Hexagonal ErDy2Co13B2 from first principles

The starting structure is that of Er3Ni13B2 (Cmmm), with the Er on one of its sites replaced by Dy, and Ni replaced by Co.

VASP relaxed the atoms and the lattice in PBE, with PBE PAW potentials (B, Co, Dy_3, Er_3), a 520 eV cutoff, Gaussian smearing of 0.1 eV and 6×6×3 k-points along the computed cell's own vectors. The spins are collinear and spin–orbit coupling is left out, so no moment has an orbital part. An atom's moment is the part within a sphere round it, so the atoms' moments needn't add up to the cell's. In a test, such moments on V to Ni lay typically 0.2 to 0.4 μB from measured ordered moments. In a test, a search of spin orders like the one below ended with antiparallel spins for three in four known antiferromagnets, and with parallel ones for seven in eight ferromagnets.

Computing times, on virtual CPUs of a shared Intel Xeon server
Method | k-points | Work | Runs | Total CPU time
PBE (VASP) | 6×6×3 | 1 cell of 18 atoms, relaxed | 4 | 2.6 h
A total includes any relaxation, mostly from another method's geometry, and further runs for band edges, spin states, other properties or references, whose cells and meshes can differ.

The 4f electrons of Dy are frozen in the core, as in Dy³⁺, so no computed moment includes theirs. By Hund's rules the free ion has 10 μB, from spin and orbit together, and a crystal's field can lower that. The 4f electrons of Er are frozen in the core, as in Er³⁺, so no computed moment includes theirs. By Hund's rules the free ion has 9 μB, from spin and orbit together, and a crystal's field can lower that. The PBE formation energy is against the pure elements, each relaxed by the same method, and has no fitted corrections. In a test on known compounds, such values lay typically 0.05 eV per atom from measured enthalpies, and over 0.18 in one case of ten. It doesn't show whether the crystal is stable against other compounds.

The crystal is hexagonal, P6/mmm (No. 191), with a = 4.959 Å, c = 10.764 Å. These and the sites are of the conventional cell, and the computed one has 18 atoms.

Element | Site | Position | Spin moment in PBE, without the 4f electrons of Dy and Er (μB)
B | 2c | 1/3, 2/3, 0 | −0.04
Co | 3g | 0, 1/2, 1/2 | 1.54
Co | 4h | 1/3, 2/3, 0.3183 | 1.55
Co | 6i | 0, 1/2, 0.1351 | 0.77
Dy | 2e | 0, 0, 0.3209 | −0.29
Er | 1a | 0, 0, 0 | −0.22

Property | Method and value
Net spin moment of the 18-atom cell, without the 4f electrons of Dy and Er | PBE gives 14.29 μB
Formation energy | PBE gives −0.246 eV/atom
Volume | PBE gives 12.74 Å³ per atom

In PBE the state given has parallel spins, and no gap or one of under 0.1 eV. Its spins started with sizes of 2.5 μB on Co. The crystal was first relaxed from a start with parallel spins, and two other patterns of signs were then tried at that geometry. The first state is the one given. The nearest other had antiparallel spins that don't cancel, with a net moment of 0.32 μB for this cell, and lay 93 meV per atom of Co above it. An order that wasn't tried may lie lower. The relaxation kept the symmetry of the atoms and their starting spins. Any distortions of under 0.02 Å were then averaged out. The crystal started in the space group Cmmm and ended in P6/mmm.